Relaxed structures: SiO2

The amount of B in SiO2 was varied, by putting it in place of one Si atom in cells of 24 and 12 atoms. In each cell the atoms and the lattice relaxed.

B substituting for Si in SiO2 (P41212), 12.5% B, spin-polarized, relaxed in PBEsol (VASP):
{"group": "C2", "cell": {"a": 15.312, "b": 7.02, "c": 6.998, "beta": 116.93}, "sites": [["B", "2b", 0, 0.4504, 0.5], ["O", "4c", 0.0231, 0.3252, 0.3622], ["O", "4c", 0.0396, 0.8164, 0.8693], ["O", "4c", 0.0836, 0.5662, 0.635], ["O", "4c", 0.0886, 0.0844, 0.1683], ["O", "4c", 0.154, 0.4389, 0.2346], ["O", "4c", 0.1606, 0.9055, 0.7077], ["O", "4c", 0.2115, 0.2033, 0.5581], ["O", "4c", 0.2175, 0.6603, 0.0233], ["Si", "2a", 0, 0.9525, 0], ["Si", "4c", 0.1192, 0.2629, 0.3336], ["Si", "4c", 0.1233, 0.7358, 0.81], ["Si", "4c", 0.2498, 0.5497, 0.2483]]}

B substituting for Si in SiO2 (P41212), 25% B, spin-polarized, relaxed in PBEsol (VASP):
12
Lattice="4.8671 -0.0039 -0.0179 -0.0039 4.8671 0.0179 -0.0244 0.0244 6.6178" pbc="T T T"
Si 1.486 1.486 0
O 1.252 3.029 0.425
O 1.108 0.594 1.304
Si 0.937 3.906 1.76
O 4.264 3.677 2.189
O 1.968 3.571 2.968
B 3.376 3.401 3.309
O 3.546 1.992 3.649
O 3.653 4.288 4.428
Si 3.882 0.961 4.858
O 0.57 1.132 5.314
O 3.005 1.276 6.192
